Orthorhombic HfFeSb3 from first principles

The starting structure is that of SmVSb3 (Pbcm), with V replaced by Fe, and Sm replaced by Hf.

VASP relaxed the atoms and the lattice in PBE, with PBE PAW potentials (Fe_pv, Sb, Hf_pv), a 520 eV cutoff, Gaussian smearing of 0.1 eV and 2×4×5 k-points along the computed cell's own vectors. The spins are collinear and spin–orbit coupling is left out, so no moment has an orbital part. An atom's moment is the part within a sphere round it, so the atoms' moments needn't add up to the cell's. In a test, such moments on V to Ni lay typically 0.2 to 0.4 μB from measured ordered moments. In a test, a search of spin orders like the one below ended with antiparallel spins for three in four known antiferromagnets, and with parallel ones for seven in eight ferromagnets.

Computing times, on virtual CPUs of a shared Intel Xeon server
Method | k-points | Work | Runs | Total CPU time
PBE (VASP) | 2×4×5 | 1 cell of 20 atoms, relaxed | 11 | 7.7 h
A total includes any relaxation, mostly from another method's geometry, and further runs for band edges, spin states, other properties or references, whose cells and meshes can differ.

The PBE formation energy is against the pure elements, each relaxed by the same method, and has no fitted corrections. In a test on known compounds, such values lay typically 0.05 eV per atom from measured enthalpies, and over 0.18 in one case of ten. It doesn't show whether the crystal is stable against other compounds.

Property | Method and value
Net spin moment of the 20-atom cell | PBE gives 0.00 μB
Formation energy | PBE gives −0.154 eV/atom
Volume | PBE gives 21.02 Å³ per atom

In PBE the state given has antiparallel spins that cancel, and no gap or one of under 0.1 eV. Its spins started with sizes of 3 μB on Fe. The crystal was first relaxed from a start with parallel spins, and two other patterns of signs were then tried at that geometry. The lower lay 16 meV per atom of Fe below the first state, so it was relaxed in its turn and is the one given. The first had parallel spins, with a net moment of 1.05 μB for this cell. An order that wasn't tried may lie lower. The relaxation kept the symmetry of the atoms and their starting spins. Any distortions of under 0.02 Å were then averaged out.

The crystal is orthorhombic (Pbcm). Its 20-atom cell in extended XYZ format, in Å:
20
Lattice="11.5878 0 0 0 6.234 0 0 0 5.8185" pbc="T T T"
Fe 1.301 4.676 0
Fe 10.287 1.559 0
Fe 10.287 1.559 2.909
Fe 1.301 4.676 2.909
Sb 5.605 4.676 0
Sb 5.983 1.559 0
Sb 5.983 1.559 2.909
Sb 5.605 4.676 2.909
Sb 10.928 3.683 1.455
Sb 0.659 2.551 4.364
Sb 0.659 0.566 1.455
Sb 10.928 5.668 4.364
Sb 8.785 6.226 1.455
Sb 2.803 0.008 4.364
Sb 2.803 3.109 1.455
Sb 8.785 3.125 4.364
Hf 8.021 3.343 1.455
Hf 3.567 2.891 4.364
Hf 3.567 0.226 1.455
Hf 8.021 6.008 4.364

Spin moments in μB, in the same order of atoms:
PBE: 1.27 −1.27 1.27 −1.27 0.00 0.00 0.00 0.00 0.00 0.00 0.00 0.00 0.00 0.00 0.00 0.00 0.00 0.00 0.00 0.00